Relaxed structures: AuCu5

One point defect at a time was put into AuCu5: Cu vacancy (site 1 of 3); Cu vacancy (site 2 of 3); Au vacancy. The perfect cell has 36 atoms. Its lattice was held, and the atoms relaxed.

A neutral Cu vacancy (site 1 of 3) in AuCu5 (Cmmm), 36-atom cell, relaxed in r2SCAN:
{"group": "Cmmm", "cell": {"a": 11.033, "b": 11.061, "c": 7.384}, "sites": [["Au", "4l", 0, 0.5, 0.2507], ["Au", "8n", 0, 0.1591, 0.2412], ["Cu", "2d", 0, 0, 0.5], ["Cu", "4g", 0.1709, 0.5, 0], ["Cu", "4h", 0.1703, 0.5, 0.5], ["Cu", "4i", 0, 0.3313, 0], ["Cu", "4j", 0, 0.3287, 0.5], ["Cu", "8o", 0.1759, 0, 0.2503], ["Cu", "8p", 0.1743, 0.1654, 0], ["Cu", "8q", 0.1719, 0.1656, 0.5], ["Cu", "16r", 0.1706, 0.3312, 0.2505]]}

A neutral Cu vacancy (site 1 of 3) in AuCu5 (Cmmm), 36-atom cell, relaxed in PBEsol:
{"group": "Cmmm", "cell": {"a": 10.974, "b": 11.005, "c": 7.35}, "sites": [["Au", "4l", 0, 0.5, 0.2511], ["Au", "8n", 0, 0.1588, 0.2408], ["Cu", "2d", 0, 0, 0.5], ["Cu", "4g", 0.1701, 0.5, 0], ["Cu", "4h", 0.17, 0.5, 0.5], ["Cu", "4i", 0, 0.3314, 0], ["Cu", "4j", 0, 0.3284, 0.5], ["Cu", "8o", 0.1759, 0, 0.2498], ["Cu", "8p", 0.1741, 0.1651, 0], ["Cu", "8q", 0.1714, 0.1654, 0.5], ["Cu", "16r", 0.1702, 0.3311, 0.2507]]}

A neutral Cu vacancy (site 2 of 3) in AuCu5 (Cmmm), 36-atom cell, relaxed in r2SCAN:
{"group": "Amm2", "cell": {"a": 7.384, "b": 11.061, "c": 11.033}, "sites": [["Au", "4c", 0.2432, 0, 0.8265], ["Au", "8f", 0.25, 0.1657, 0.3352], ["Cu", "2a", 0, 0, 0.003], ["Cu", "2a", 0, 0, 0.3364], ["Cu", "2b", 0.5, 0, 0.0022], ["Cu", "2b", 0.5, 0, 0.3355], ["Cu", "2b", 0.5, 0, 0.6604], ["Cu", "4c", 0.2453, 0, 0.5108], ["Cu", "4c", 0.2492, 0, 0.1606], ["Cu", "4d", 0, 0.1654, 0.509], ["Cu", "4d", 0, 0.1656, 0.161], ["Cu", "4d", 0, 0.168, 0.8314], ["Cu", "4e", 0.5, 0.1637, 0.1609], ["Cu", "4e", 0.5, 0.1657, 0.8322], ["Cu", "4e", 0.5, 0.1675, 0.5068], ["Cu", "8f", 0.2494, 0.1651, 0.0044], ["Cu", "8f", 0.2507, 0.1693, 0.6611]]}

A neutral Cu vacancy (site 2 of 3) in AuCu5 (Cmmm), 36-atom cell, relaxed in PBEsol:
{"group": "Amm2", "cell": {"a": 7.35, "b": 11.005, "c": 10.974}, "sites": [["Au", "4c", 0.2428, 0, 0.8263], ["Au", "8f", 0.25, 0.1656, 0.3353], ["Cu", "2a", 0, 0, 0.0026], ["Cu", "2a", 0, 0, 0.3362], ["Cu", "2b", 0.5, 0, 0.0016], ["Cu", "2b", 0.5, 0, 0.3359], ["Cu", "2b", 0.5, 0, 0.6608], ["Cu", "4c", 0.245, 0, 0.5109], ["Cu", "4c", 0.2496, 0, 0.1609], ["Cu", "4d", 0, 0.1654, 0.5088], ["Cu", "4d", 0, 0.1654, 0.1614], ["Cu", "4d", 0, 0.1682, 0.8312], ["Cu", "4e", 0.5, 0.1637, 0.1613], ["Cu", "4e", 0.5, 0.1656, 0.8321], ["Cu", "4e", 0.5, 0.1675, 0.5065], ["Cu", "8f", 0.2494, 0.165, 0.004], ["Cu", "8f", 0.2505, 0.1694, 0.6614]]}

A neutral Au vacancy in AuCu5 (Cmmm), 36-atom cell, relaxed in r2SCAN:
{"group": "Cmmm", "cell": {"a": 11.033, "b": 11.061, "c": 7.384}, "sites": [["Au", "2b", 0, 0.5, 0], ["Au", "4i", 0, 0.1691, 0], ["Au", "4j", 0, 0.1689, 0.5], ["Cu", "4g", 0.1721, 0, 0], ["Cu", "4h", 0.1723, 0, 0.5], ["Cu", "4k", 0, 0, 0.2501], ["Cu", "8n", 0, 0.3409, 0.2602], ["Cu", "8o", 0.1693, 0.5, 0.2564], ["Cu", "8p", 0.1722, 0.3343, 0], ["Cu", "8q", 0.1699, 0.3371, 0.5], ["Cu", "16r", 0.1728, 0.1671, 0.2509]]}

A neutral Au vacancy in AuCu5 (Cmmm), 36-atom cell, relaxed in PBEsol:
{"group": "Cmmm", "cell": {"a": 10.974, "b": 11.005, "c": 7.35}, "sites": [["Au", "2b", 0, 0.5, 0], ["Au", "4i", 0, 0.1692, 0], ["Au", "4j", 0, 0.1685, 0.5], ["Cu", "4g", 0.1719, 0, 0], ["Cu", "4h", 0.172, 0, 0.5], ["Cu", "4k", 0, 0, 0.2497], ["Cu", "8n", 0, 0.3406, 0.26], ["Cu", "8o", 0.1689, 0.5, 0.2565], ["Cu", "8p", 0.172, 0.3344, 0], ["Cu", "8q", 0.1697, 0.337, 0.5], ["Cu", "16r", 0.1724, 0.1671, 0.2509]]}
